Relaxed structures: TiMoSi4

Films of TiMoSi4 with (110) faces were cut to different thicknesses. Each has the bulk's composition, and bare surfaces. Indices refer to the conventional cell of the ordered crystal (F222). The in-plane lattice was held at the bulk's, and all atoms relaxed.

TiMoSi4 (F222), relaxed in PBE (Quantum ESPRESSO):
{"group": "F222", "cell": {"a": 4.69, "b": 8.284, "c": 8.558}, "sites": [["Mo", "4d", 0.25, 0.25, 0.75], ["Si", "8f", 0, 0.1528, 0], ["Si", "8i", 0.25, 0.0905, 0.25], ["Ti", "4b", 0, 0, 0.5]]}

The (110) surface of TiMoSi4 (F222), 6.1 Å film, relaxed in PBE (Quantum ESPRESSO):
18
Lattice="4.7598 0 0 0 8.5585 0 0 0 18.3831" pbc="T T F"
Si 4.744 2.349 6.412
Si 2.307 4.107 6.464
Ti 3.777 0.105 7.246
Mo 1.321 6.277 7.421
Si 4.735 4.251 7.818
Si 2.436 2.15 7.859
Si 1.415 0.001 8.418
Si 3.697 6.435 8.419
Mo 0.069 2.066 9.192
Ti 2.449 4.352 9.192
Si 3.483 0.001 9.965
Si 1.201 6.435 9.964
Si 2.463 2.15 10.524
Si 0.163 4.251 10.565
Mo 3.577 6.277 10.962
Ti 1.122 0.105 11.137
Si 2.592 4.107 11.919
Si 0.155 2.349 11.971

The (110) surface of TiMoSi4 (F222), 8.2 Å film, relaxed in PBE (Quantum ESPRESSO):
24
Lattice="4.7598 0 0 0 8.5585 0 0 0 20.4236" pbc="T T F"
Si 0.218 2.085 6.545
Si 2.581 4.378 6.574
Ti 3.67 8.557 7.132
Mo 1.29 6.366 7.331
Si 0.066 4.204 7.715
Si 2.512 2.204 7.753
Si 1.349 0.064 8.375
Si 3.683 6.389 8.369
Mo 0.11 2.148 9.249
Ti 2.461 4.274 9.232
Si 1.214 6.413 9.828
Si 3.549 8.549 9.759
Si 2.529 2.133 10.595
Si 0.195 4.27 10.665
Mo 3.633 6.427 11.174
Ti 1.282 8.553 11.192
Si 2.394 4.343 12.049
Si 0.061 2.109 12.054
Si 1.231 6.483 12.671
Si 3.677 8.484 12.709
Mo 2.453 2.087 13.093
Ti 0.073 4.277 13.292
Si 1.163 0.099 13.85
Si 3.525 6.364 13.878
